Crystal record: HfZrS3Te (Cm)

The starting structure is that of ZrS2 (P-3m1), with 1/4 of the S replaced by Te and 1/2 of the Zr replaced by Hf in one ordered arrangement.

How was it computed?
PBE+D3(BJ): plane-wave DFT (VASP), gave the structure

Computing times, on virtual CPUs of a shared server
Method | k-points | One run
PBE+D3(BJ) (VASP) | 9×6×9 | 2.8 min on 2 CPUs
One run is the wall time to compute the 6-atom cell from scratch, at fixed geometry with those k-points, plus any analysis of its bands, orbitals and charges, which differs between methods.

The density of states is a broadened average over interpolated bands, and can be 20% or more from the value at the Fermi level itself. The orbitals' densities at the program's own Fermi level add up to more than the PBE+D3(BJ) density of states. Two such values in three are over 10% too low, and some by half. The formation energy's elemental references include the S8 molecule.

Where are the atoms?
The crystal is monoclinic (Cm). Its primitive cell in POSCAR format:
HfZrS3Te
1.0
0 3.6769 0
-2.9666 0 5.6294
6.9052 -1.8384 0.0657
S Zr Te Hf
3 1 1 1
Direct
0.8769 0.2182 0.7539
0.3791 0.7071 0.7582
0.6108 0.278 0.2215
0.9932 0.9978 0.9864
0.149 0.8146 0.298
0.491 0.4843 0.982

What does the calculation predict?
Formation energy (eV/atom): PBE+D3(BJ) gives −1.455
Volume per atom (Å³): PBE+D3(BJ) gives 23.94
Density of states at E_F (states/eV per atom): PBE+D3(BJ) gives 0.11

It has no band gap in PBE+D3(BJ), and the states at the Fermi level are mainly Zr d and Hf d.